Crystal record: V5GeSi2 (I4/mcm)

The starting structure is that of V5B2Si (I4/mcm), with B replaced by Si, and Si replaced by Ge.

VASP relaxed the atoms and the lattice in PBE, with PBE PAW potentials (Si, V_pv, Ge_d), a 520 eV cutoff, Gaussian smearing of 0.1 eV and 6×6×6 k-points along the computed cell's own vectors. The spins are collinear and spin–orbit coupling is left out, so no moment has an orbital part. An atom's moment is the part within a sphere round it, so the atoms' moments needn't add up to the cell's.

Computing times, on virtual CPUs of a shared Intel Xeon server
Method | k-points | Work | Runs | Total CPU time
PBE (VASP) | 6×6×6 | 1 cell of 16 atoms, relaxed | 4 | 4.2 h
A total includes any relaxation, mostly from another method's geometry, and further runs for band edges, spin states, other properties or references, whose cells and meshes can differ.

The PBE formation energy is against the pure elements, each relaxed by the same method, and has no fitted corrections. In a test on known compounds, such values lay typically 0.05 eV per atom from measured enthalpies, and over 0.18 in one case of ten. It doesn't show whether the crystal is stable against other compounds.

The crystal is tetragonal (I4/mcm). Its 16-atom cell in POSCAR format:
V5GeSi2
1.0
-3.1161 3.1161 5.5614
3.1161 -3.1161 5.5614
3.1161 3.1161 -5.5614
Si V Ge
4 10 2
Direct
0.1333 0.6333 0.7667
0.6333 0.8667 0.5
0.3667 0.1333 0.5
0.8667 0.3667 0.2333
0.0138 0.1863 0.5
0.5138 0.0138 0.8275
0.1863 0.6863 0.1725
0.4862 0.9862 0.1725
0.6863 0.5138 0.5
0.9862 0.8137 0.5
0.3137 0.4862 0.5
0.8137 0.3137 0.8275
0.5 0.5 0
0 0 0
0.75 0.75 0
0.25 0.25 0

Spin moments in μB, in the same order of atoms:
PBE: 0.00 0.00 0.00 0.00 0.00 0.00 0.00 0.00 0.00 0.00 0.00 0.00 0.00 0.00 0.00 0.00

Net spin moment of the 16-atom cell: PBE gives 0.00 μB
Formation energy: PBE gives −0.489 eV/atom
Volume: PBE gives 13.50 Å³ per atom

In PBE the state given has no atom with a moment of 0.1 μB or more, and no gap or one of under 0.1 eV. Its spins started with sizes of 2.5 μB on V. The crystal was first relaxed from a start with parallel spins, and two other patterns of signs were then tried at that geometry. Both ended with much the same moments as the first. An order that wasn't tried may lie lower. The relaxation kept the symmetry of the atoms and their starting spins. Any distortions of under 0.02 Å were then averaged out.